BaGa2O4 (Ama2)

This crystal was built from BaAl2O4 (Ama2) by replacing Al by Ga.

Structure relaxed by r2SCAN in our DFT code. Relaxed separately: the hybrid HSE06 (our DFT code) and PBEsol (our DFT code).

Computing times, on virtual CPUs of a shared AMD EPYC server
Method | k-points | One run
r2SCAN (our DFT code) | 3×6×6 | 1.9 min on 1 CPU
PBEsol (our DFT code) | 3×6×6 | 57 s on 1 CPU
r2SCAN+D4 (our DFT code) | 3×6×6 | 43 s on 1 CPU
DD-RSH-CAM (VASP) | 2×3×3 | not given
HSE06 (our DFT code) | 2×3×3 | 76 s on 1 CPU
One run is the wall time to compute the 14-atom cell from scratch, at fixed geometry with those k-points, plus any analysis of its bands, orbitals and charges, which differs between methods. One run of DD-RSH-CAM (VASP) leaves out the run for its permittivity. Semilocal runs correct the energies, forces and stresses of HSE06 (our DFT code) for a coarse k-mesh, and a single run's time leaves them out.

The HSE06 k-mesh is coarse, which can put its gap about 0.05 eV off.

data_BaGa2O4
_symmetry_space_group_name_H-M 'Ama2'
_symmetry_Int_Tables_number 40
_cell_length_a 8.887
_cell_length_b 9.323
_cell_length_c 5.334
_cell_angle_alpha 90
_cell_angle_beta 90
_cell_angle_gamma 90
loop_
_atom_site_label
_atom_site_fract_x
_atom_site_fract_y
_atom_site_fract_z
O1 0 0 0.6511
O2 0.25 0.3007 0.1056
O3 0.5398 0.1752 0.1663
Ga1 0.053 0.3276 0.0098
Ba1 0.25 0.0036 0.9869

At 0 K, r2SCAN finds no imaginary vibration at the zone centre, though PBEsol finds a vibration that is very soft or unstable.

Band gap (eV): r2SCAN gives 3.72, HSE06 gives 4.83, PBEsol gives 3.06
Formation energy (eV/atom): r2SCAN gives −2.444, HSE06 gives −2.314, PBEsol gives −2.272
Volume per atom (Å³): r2SCAN gives 15.78, HSE06 gives 15.88, PBEsol gives 15.60
Bulk modulus (GPa): HSE06 gives 80, PBEsol gives 80
Harmonic-mean electron mass (m_e): r2SCAN gives 0.384, HSE06 gives 0.383, PBEsol gives 0.362
Harmonic-mean hole mass (m_e): r2SCAN gives 1.59, HSE06 gives 1.39, PBEsol gives 1.50

In r2SCAN the gap is direct; the valence edge is mainly O p. The hybrid DD-RSH-CAM in the program VASP disagrees on the band gap, giving 6.75 eV. AK13 in the program VASP disagrees on the harmonic-mean electron mass, giving 0.511 m_e.